Relaxed structures: MgIn2SnO6

One point defect at a time was put into MgIn2SnO6: Mg vacancy; Mg-on-In antisite (site 2 of 2); Xe interstitial. The perfect cell has 40 atoms. Its lattice was held, and the atoms relaxed.

MgIn2SnO6 (R3), relaxed in GAM (VASP):
{"group": "R3", "cell": {"a": 5.466, "c": 14.595}, "sites": [["In", "3a", 0, 0, 0.2144], ["In", "3a", 0, 0, 0.7145], ["Mg", "3a", 0, 0, 0.9987], ["O", "9b", 0.0158, 0.7125, 0.6025], ["O", "9b", 0.0209, 0.376, 0.7708], ["Sn", "3a", 0, 0, 0.5042]]}

A neutral Mg vacancy in MgIn2SnO6 (R3), 40-atom cell, spin-polarized, relaxed in r2SCAN (VASP):
{"group": "R3", "cell": {"a": 10.775, "c": 14.306}, "sites": [["In", "3a", 0, 0, 0.2865], ["In", "3a", 0, 0, 0.7996], ["In", "9b", 0.1671, 0.8295, 0.1187], ["In", "9b", 0.168, 0.8304, 0.6169], ["Mg", "9b", 0.1667, 0.8322, 0.3328], ["O", "9b", 0.0062, 0.6508, 0.3955], ["O", "9b", 0.0106, 0.848, 0.8912], ["O", "9b", 0.011, 0.356, 0.8979], ["O", "9b", 0.0122, 0.153, 0.3989], ["O", "9b", 0.013, 0.8257, 0.2283], ["O", "9b", 0.0143, 0.1887, 0.7317], ["O", "9b", 0.1578, 0.4679, 0.7302], ["O", "9b", 0.1773, 0.6884, 0.2307], ["Sn", "3a", 0, 0, 0.498], ["Sn", "9b", 0.1673, 0.8317, 0.8305]]}

A neutral Mg vacancy in MgIn2SnO6 (R3), 40-atom cell, spin-polarized, relaxed in PBEsol (VASP):
{"group": "R3", "cell": {"a": 10.786, "c": 14.296}, "sites": [["In", "3a", 0, 0, 0.2861], ["In", "3a", 0, 0, 0.7985], ["In", "9b", 0.167, 0.8301, 0.1183], ["In", "9b", 0.1683, 0.8307, 0.6172], ["Mg", "9b", 0.167, 0.8322, 0.3332], ["O", "9b", 0.0061, 0.6506, 0.3954], ["O", "9b", 0.0104, 0.3565, 0.8981], ["O", "9b", 0.0109, 0.8487, 0.8916], ["O", "9b", 0.0114, 0.1525, 0.3986], ["O", "9b", 0.0134, 0.8255, 0.2287], ["O", "9b", 0.0141, 0.1875, 0.7319], ["O", "9b", 0.1586, 0.4688, 0.73], ["O", "9b", 0.1765, 0.6882, 0.2306], ["Sn", "3a", 0, 0, 0.4981], ["Sn", "9b", 0.1678, 0.336, 0.8302]]}

A neutral Mg vacancy in MgIn2SnO6 (R3), 40-atom cell, spin-polarized, relaxed in GAM (VASP):
{"group": "R3", "cell": {"a": 10.931, "c": 14.595}, "sites": [["In", "3a", 0, 0, 0.2869], ["In", "3a", 0, 0, 0.8003], ["In", "9b", 0.1669, 0.8292, 0.1196], ["In", "9b", 0.1678, 0.8297, 0.6182], ["Mg", "9b", 0.1674, 0.8326, 0.3344], ["O", "9b", 0.005, 0.6502, 0.395], ["O", "9b", 0.0097, 0.846, 0.8895], ["O", "9b", 0.0102, 0.3544, 0.8978], ["O", "9b", 0.0105, 0.152, 0.3984], ["O", "9b", 0.0123, 0.826, 0.2274], ["O", "9b", 0.0144, 0.188, 0.7315], ["O", "9b", 0.1551, 0.4654, 0.731], ["O", "9b", 0.1768, 0.6875, 0.2298], ["Sn", "3a", 0, 0, 0.4976], ["Sn", "9b", 0.1677, 0.8321, 0.8304]]}

A neutral Mg-on-In antisite (site 2 of 2) in MgIn2SnO6 (R3), 40-atom cell, spin-polarized, relaxed in r2SCAN (VASP):
{"group": "R3", "cell": {"a": 10.775, "c": 14.306}, "sites": [["In", "3a", 0, 0, 0.7848], ["In", "9b", 0.0012, 0.501, 0.2853], ["In", "9b", 0.0013, 0.5009, 0.7861], ["Mg", "3a", 0, 0, 0.2867], ["Mg", "3a", 0, 0, 0.9998], ["Mg", "9b", 0.0056, 0.5019, 0.9987], ["O", "9b", 0.0041, 0.1491, 0.3957], ["O", "9b", 0.0099, 0.6531, 0.398], ["O", "9b", 0.0104, 0.355, 0.8967], ["O", "9b", 0.0115, 0.8273, 0.2299], ["O", "9b", 0.0116, 0.8552, 0.8971], ["O", "9b", 0.0142, 0.1909, 0.732], ["O", "9b", 0.1755, 0.4849, 0.7304], ["O", "9b", 0.1765, 0.1547, 0.5625], ["Sn", "3a", 0, 0, 0.4922], ["Sn", "9b", 0.1672, 0.8312, 0.831]]}

A neutral Mg-on-In antisite (site 2 of 2) in MgIn2SnO6 (R3), 40-atom cell, spin-polarized, relaxed in PBEsol (VASP):
{"group": "R3", "cell": {"a": 10.786, "c": 14.296}, "sites": [["In", "3a", 0, 0, 0.7845], ["In", "9b", 0.0011, 0.5008, 0.786], ["In", "9b", 0.0013, 0.5011, 0.2852], ["Mg", "3a", 0, 0, 0.0001], ["Mg", "3a", 0, 0, 0.2862], ["Mg", "9b", 0.0056, 0.502, 0.9991], ["O", "9b", 0.0036, 0.1488, 0.3956], ["O", "9b", 0.0096, 0.6528, 0.3977], ["O", "9b", 0.0101, 0.3552, 0.8969], ["O", "9b", 0.011, 0.8555, 0.8971], ["O", "9b", 0.0124, 0.8278, 0.2296], ["O", "9b", 0.0145, 0.191, 0.7319], ["O", "9b", 0.1751, 0.4846, 0.7301], ["O", "9b", 0.1771, 0.1548, 0.563], ["Sn", "3a", 0, 0, 0.4924], ["Sn", "9b", 0.167, 0.8309, 0.8313]]}

A neutral Mg-on-In antisite (site 2 of 2) in MgIn2SnO6 (R3), 40-atom cell, spin-polarized, relaxed in GAM (VASP):
{"group": "R3", "cell": {"a": 10.931, "c": 14.595}, "sites": [["In", "3a", 0, 0, 0.7855], ["In", "9b", 0.001, 0.501, 0.7867], ["In", "9b", 0.0014, 0.501, 0.2862], ["Mg", "3a", 0, 0, 0.0015], ["Mg", "3a", 0, 0, 0.2852], ["Mg", "9b", 0.0065, 0.5024, 0.0001], ["O", "9b", 0.0032, 0.1487, 0.3956], ["O", "9b", 0.0088, 0.6523, 0.3976], ["O", "9b", 0.01, 0.3544, 0.8962], ["O", "9b", 0.0106, 0.8271, 0.2296], ["O", "9b", 0.0109, 0.8542, 0.8965], ["O", "9b", 0.0147, 0.1904, 0.7317], ["O", "9b", 0.1746, 0.4846, 0.7307], ["O", "9b", 0.1759, 0.1555, 0.5614], ["Sn", "3a", 0, 0, 0.4917], ["Sn", "9b", 0.1672, 0.8313, 0.8311]]}

A neutral Xe interstitial in MgIn2SnO6 (R3), 40-atom cell, relaxed in r2SCAN (VASP):
{"group": "R3", "cell": {"a": 10.775, "c": 14.306}, "sites": [["In", "3a", 0, 0, 0.2575], ["In", "3a", 0, 0, 0.8314], ["In", "9b", 0.0055, 0.525, 0.7744], ["In", "9b", 0.1736, 0.3478, 0.6002], ["Mg", "3a", 0, 0, 0.0224], ["Mg", "9b", 0.0136, 0.5045, 0.0181], ["O", "9b", 0.0064, 0.8123, 0.2226], ["O", "9b", 0.0248, 0.8332, 0.5093], ["O", "9b", 0.0291, 0.6298, 0.3877], ["O", "9b", 0.042, 0.8675, 0.9236], ["O", "9b", 0.0445, 0.3378, 0.241], ["O", "9b", 0.1597, 0.455, 0.4517], ["O", "9b", 0.16, 0.0235, 0.3693], ["O", "9b", 0.1694, 0.4856, 0.7387], ["Sn", "3a", 0, 0, 0.4576], ["Sn", "9b", 0.1464, 0.3357, 0.8355], ["Xe", "3a", 0, 0, 0.6489]]}

A neutral Xe interstitial in MgIn2SnO6 (R3), 40-atom cell, relaxed in PBEsol (VASP):
{"group": "R3", "cell": {"a": 10.786, "c": 14.296}, "sites": [["In", "3a", 0, 0, 0.332], ["In", "3a", 0, 0, 0.7567], ["In", "9b", 0.0057, 0.5255, 0.2737], ["In", "9b", 0.1734, 0.3478, 0.1001], ["Mg", "3a", 0, 0, 0.5234], ["Mg", "9b", 0.0137, 0.505, 0.5183], ["O", "9b", 0.0074, 0.8125, 0.7227], ["O", "9b", 0.0252, 0.833, 0.0088], ["O", "9b", 0.0295, 0.6295, 0.8877], ["O", "9b", 0.042, 0.8673, 0.4249], ["O", "9b", 0.0456, 0.3385, 0.7407], ["O", "9b", 0.1606, 0.0243, 0.8683], ["O", "9b", 0.1613, 0.4559, 0.9525], ["O", "9b", 0.1685, 0.4844, 0.2384], ["Sn", "3a", 0, 0, 0.9572], ["Sn", "9b", 0.1461, 0.3354, 0.336], ["Xe", "3a", 0, 0, 0.1487]]}

A neutral Xe interstitial in MgIn2SnO6 (R3), 40-atom cell, relaxed in GAM (VASP):
{"group": "R3", "cell": {"a": 10.931, "c": 14.595}, "sites": [["In", "3a", 0, 0, 0.2609], ["In", "3a", 0, 0, 0.8322], ["In", "9b", 0.0048, 0.5264, 0.7736], ["In", "9b", 0.1711, 0.8246, 0.5996], ["Mg", "3a", 0, 0, 0.0253], ["Mg", "9b", 0.01, 0.4984, 0.0176], ["O", "9b", 0.0042, 0.8141, 0.2198], ["O", "9b", 0.0188, 0.8316, 0.5132], ["O", "9b", 0.0284, 0.6324, 0.3863], ["O", "9b", 0.0406, 0.866, 0.9208], ["O", "9b", 0.0417, 0.338, 0.2425], ["O", "9b", 0.158, 0.0198, 0.3719], ["O", "9b", 0.1583, 0.4557, 0.4504], ["O", "9b", 0.1671, 0.4853, 0.738], ["Sn", "3a", 0, 0, 0.4592], ["Sn", "9b", 0.1452, 0.3364, 0.8346], ["Xe", "3a", 0, 0, 0.651]]}
